Relaxed structures: MnRh

Biaxial strain was applied to MnRh in the (001) plane. Positive strain is tensile. The atoms and the rest of the lattice relaxed, so that the only stress is the imposed one.

MnRh (Pm-3m), -2% biaxial strain in the (001) plane, spin-polarized, relaxed in PBEsol (VASP):
{"group": "P4/mmm", "cell": {"a": 2.928, "c": 3.061}, "sites": [["Mn", "1a", 0, 0, 0], ["Rh", "1d", 0.5, 0.5, 0.5]]}

MnRh (Pm-3m), -1% biaxial strain in the (001) plane, spin-polarized, relaxed in PBEsol (VASP):
{"group": "P4/mmm", "cell": {"a": 2.958, "c": 3.023}, "sites": [["Mn", "1a", 0, 0, 0], ["Rh", "1d", 0.5, 0.5, 0.5]]}

MnRh (Pm-3m), +1% biaxial strain in the (001) plane, spin-polarized, relaxed in PBEsol (VASP):
{"group": "P4/mmm", "cell": {"a": 3.017, "c": 2.954}, "sites": [["Mn", "1a", 0, 0, 0], ["Rh", "1d", 0.5, 0.5, 0.5]]}

MnRh (Pm-3m), +2% biaxial strain in the (001) plane, spin-polarized, relaxed in PBEsol (VASP):
{"group": "P4/mmm", "cell": {"a": 3.047, "c": 2.922}, "sites": [["Mn", "1a", 0, 0, 0], ["Rh", "1d", 0.5, 0.5, 0.5]]}

MnRh (Pm-3m), +2% biaxial strain in the (001) plane, other dimensions held, spin-polarized, relaxed in PBEsol (VASP):
{"group": "P4/mmm", "cell": {"a": 3.047, "c": 2.988}, "sites": [["Mn", "1a", 0, 0, 0], ["Rh", "1d", 0.5, 0.5, 0.5]]}
